Crystal record: WVTe4 (Cm)

The starting structure is a calculated one from the Alexandria database (agm005844072).

Our DFT code relaxed the cell in r2SCAN+rVV10, with our DFT code's soft PAW datasets, plane waves to 500 eV, Gaussian smearing of 0.1 eV. That geometry also served for the hybrid HSE06 (our DFT code) and the hybrid HSE03 (our DFT code). A copy was also relaxed with rVV10 (our DFT code).

Computing times, on virtual CPUs of a shared AMD EPYC server
Method | k-points | One run
r2SCAN+rVV10 (our DFT code) | 11×7×11 | 2.6 min on 2 CPUs
r2SCAN+rVV10 (VASP) | 11×7×11 | not given
rVV10 (our DFT code) | 11×7×11 | 3.2 min on 1 CPU
r2SCAN+SOC (our DFT code) | 11×7×11 | 3.2 min on 4 CPUs
r2SCAN-L (VASP) | 11×7×11 | not given
HSE03 (our DFT code) | 9×6×9 | 2.1 min on 8 CPUs
HSE06 (our DFT code) | 9×6×9 | 2.1 min on 8 CPUs
PBEsol+DMFT (w2dynamics) | 10×6×10 | not given
One run is the wall time to compute the 6-atom cell from scratch, at fixed geometry with those k-points, plus any analysis of its bands, orbitals and charges, which differs between methods. DMFT's k-points and times are for primitive cells, which can have fewer atoms, and one run covers its bands and all the iterations of its loop.

HSE06 tends to make a metal's bands too wide and its moments too large, so a GGA is often nearer to measurement. HSE03 tends to make a metal's bands too wide and its moments too large, so a GGA is often nearer to measurement. HSE03 is the screened hybrid HSE with about the range that was first printed for it, which is shorter than HSE06's. The density of states is a broadened average over interpolated bands, and can be 20% or more from the value at the Fermi level itself.

{"space_group": "Cm (No. 8)", "abc_angstrom": [14.288, 3.495, 6.367], "angles": [90, 109.89, 90], "sites": [["V", "2a", 0.0017, 0, 0.0016], ["Te", "2a", 0.0966, 0, 0.4664], ["Te", "2a", 0.395, 0, 0.1661], ["Te", "2a", 0.644, 0, 0.0158], ["Te", "2a", 0.8434, 0, 0.629], ["W", "2a", 0.4876, 0, 0.6348]]}

Method | Formation energy (eV/atom) | Volume per atom (Å³) | Density of states at E_F (states/eV per atom)
r2SCAN+rVV10 | −0.231 | 24.92 | 0.41
HSE06 | n/a | n/a | 0.31
rVV10 | −0.112 | 25.96 | 0.48
HSE03 | n/a | n/a | 0.34

It has no band gap in r2SCAN+rVV10, and the states at the Fermi level are mainly Te p, V d and W d. It has none in HSE03 or HSE06 either. Dynamical mean-field theory (PBEsol+DMFT in w2dynamics; U = 4.9 eV and J = 0.64 eV on V d; a static U of 2 eV on Te p) describes the paramagnet at 600 K. Such results depend on U and J, and some true Mott insulators stay metals. The paramagnet is a Fermi liquid. It has a mass enhancement of 1.2 and no large unscreened d moment.